Co2Sb2O7 (Fd-3m)

The starting structure is Materials Project mp-1192102.

VASP relaxed the atoms and the lattice in PBE+U, with PBE PAW potentials (O, Co, Sb), a 520 eV cutoff, Gaussian smearing of 0.05 eV, U = 3.32 eV on Co d and 4×4×4 k-points along the computed cell's own vectors. r2SCAN was run once at that geometry, with no U, from the same starting spins. The spins are collinear and spin–orbit coupling is left out, so no moment has an orbital part. An atom's moment is the part within a sphere round it, so the atoms' moments needn't add up to the cell's. In a test, such moments on V to Ni lay typically 0.2 to 0.4 μB from measured ordered moments. In a test, a search of spin orders like the one below ended with antiparallel spins for three in four known antiferromagnets, and with parallel ones for seven in eight ferromagnets.

Computing times, on virtual CPUs of a shared Intel Xeon server
Method | k-points | Work | Runs | Total CPU time
PBE+U (VASP) | 4×4×4 | 1 cell of 22 atoms, relaxed | 5 | 78 min
r2SCAN (VASP) | 4×4×4 | 1 cell of 22 atoms, fixed geometry | 1 | 44 min
A total includes any relaxation, mostly from another method's geometry, and further runs for band edges, spin states, other properties or references, whose cells and meshes can differ.

The PBE+U formation energy is against the pure elements, each relaxed by the same method but with no U on Co. It includes the fitted corrections of Wang et al. (2021) that the Materials Project uses: −0.687 eV for each O and −1.638 eV for each Co. In a test on known compounds, such values lay typically 0.05 eV per atom from measured enthalpies, and over 0.18 in one case of ten. It doesn't show whether the crystal is stable against other compounds.

The crystal is cubic (Fd-3m). Its 22-atom cell in POSCAR format:
Co2Sb2O7
1.0
0 5.0811 5.0811
5.0811 0 5.0811
5.0811 5.0811 0
O Co Sb
14 4 4
Direct
0.7067 0.7067 0.2933
0.2933 0.2933 0.7067
0.7067 0.2933 0.7067
0.2933 0.7067 0.2933
0.2933 0.7067 0.7067
0.7067 0.2933 0.2933
0.5433 0.5433 0.9567
0.9567 0.9567 0.5433
0.5433 0.9567 0.5433
0.9567 0.5433 0.9567
0.9567 0.5433 0.5433
0.5433 0.9567 0.9567
0.25 0.25 0.25
0 0 0
0.625 0.125 0.125
0.125 0.625 0.125
0.125 0.125 0.625
0.125 0.125 0.125
0.125 0.625 0.625
0.625 0.125 0.625
0.625 0.625 0.125
0.625 0.625 0.625

Spin moments in μB, in the same order of atoms:
PBE+U: 0.03 −0.03 0.00 0.00 0.00 0.00 0.03 −0.03 0.00 0.00 0.00 0.00 0.00 0.00 2.77 2.77 −2.77 −2.77 0.00 0.00 0.00 0.00
r2SCAN: 0.03 −0.03 0.00 0.00 0.00 0.00 0.03 −0.03 0.00 0.00 0.00 0.00 0.00 0.00 2.73 2.73 −2.73 −2.73 0.00 0.00 0.00 0.00

Property | Method and value
Net spin moment of the 22-atom cell | PBE+U gives 0.00 μB, r2SCAN gives 0.00 μB
Formation energy | PBE+U gives −1.585 eV/atom
Volume | PBE+U gives 11.93 Å³ per atom

In PBE+U the state given has antiparallel spins that cancel, and a gap at the computed k-points. Its spins started with sizes of 4 μB on Co. The crystal was first relaxed from a start with parallel spins, and two other patterns of signs were then tried at that geometry. The lower lay 7 meV per atom of Co below the first state, so it was relaxed in its turn and is the one given. The first had parallel spins, with a net moment of 12.00 μB for this cell. So small a difference leaves the true order open. The relaxation kept the symmetry of the atoms and their starting spins. Any distortions of under 0.02 Å were then averaged out.